Computed properties of Co2NiGe2Si (P3m1)

The starting structure is that of Ni2Ge (P6_3/mmc), with 1/2 of the Ni replaced by Co and 1/4 of the Ni replaced by Si in one ordered arrangement.

The geometry is from PBEsol (VASP, 500 eV cutoff) under symmetry constraints. Values from the machine-learned potential MACE-MPA-0 follow a separate relaxation.

Computing times, on virtual CPUs of a shared server
Method | k-points | One run
PBEsol (VASP) | 11×11×8 | 1.8 min on 1 CPU
r2SCAN (VASP) | 11×11×8 | 1.9 min on 4 CPUs
MACE-MPA-0 | n/a | under 1 s on 1 CPU
One run is the wall time to compute the 6-atom cell from scratch, at fixed geometry with those k-points, plus any analysis of its bands, orbitals and charges, which differs between methods.

A machine-learned potential finds that this structure, once disturbed, distorts and gains at least 50 meV per atom. The density of states is a broadened average over interpolated bands, and can be 20% or more from the value at the Fermi level itself. The properties listed below are for a state with no moment on Co or Ni.

Formation energy (eV/atom): PBEsol gives −0.218, MACE-MPA-0 gives −0.128
Volume per atom (Å³): PBEsol gives 11.58, MACE-MPA-0 gives 12.38
Density of states at E_F (states/eV per atom): PBEsol gives 0.55

It has no band gap in PBEsol, and the states at the Fermi level are mainly Co d.

At 0 K, MACE-MPA-0 finds it unstable against strain.

The crystal is trigonal (P3m1). Its primitive cell in POSCAR format:
Co2NiGe2Si
1.0
3.9971 0 0
-1.9986 3.4616 0
0 0 5.0203
Si Co Ni Ge
1 2 1 2
Direct
0 0 0.5006
0.6667 0.3333 0.3396
0 0 0.0192
0.3333 0.6667 0.6474
0.6667 0.3333 0.8285
0.3333 0.6667 0.1647